Tetragonal AuSn3 from first principles

This crystal was modelled from AgIn3 (I4/mmm) by replacing Ag by Au, then replacing In by Sn.

The geometry is from PBEsol (VASP, 450 eV cutoff) under symmetry constraints. Values from the machine-learned potential MACE-MPA-0 follow a separate relaxation.

Computing times, on virtual CPUs of a shared server
Method | k-points | One run
PBEsol (VASP) | 12×12×12 | 3.4 min on 1 CPU
r2SCAN (VASP) | 12×12×12 | 3.9 min on 4 CPUs
MACE-MPA-0 | n/a | under 1 s on 1 CPU
One run is the wall time to compute the 4-atom cell from scratch, at fixed geometry with those k-points, plus any analysis of its bands, orbitals and charges, which differs between methods.

A machine-learned potential finds that this structure, once disturbed, distorts and gains at least 89 meV per atom. The density of states is a broadened average over interpolated bands, and can be 20% or more from the value at the Fermi level itself. The Fermi velocity is from interpolated bands, which at times puts it 10 to 20% too low.

The crystal is tetragonal (I4/mmm). Its primitive cell in JSON:
{"lattice_angstrom": [[-2.3291, 2.3291, 4.357], [2.3291, -2.3291, 4.357], [2.3291, 2.3291, -4.357]], "species": ["Au", "Sn", "Sn", "Sn"], "fractional": [[0.0, 0.0, 0.0], [0.75, 0.25, 0.5], [0.25, 0.75, 0.5], [0.5, 0.5, 0.0]]}

Formation energy (eV/atom): PBEsol gives 0.007, MACE-MPA-0 gives 0.031
Volume per atom (Å³): PBEsol gives 23.64, MACE-MPA-0 gives 25.00
Density of states at E_F (states/eV per atom): PBEsol gives 0.46
Mean Fermi velocity (10⁵ m/s): PBEsol gives 10.1

It has no band gap in PBEsol.

At 0 K, MACE-MPA-0 finds it unstable against strain.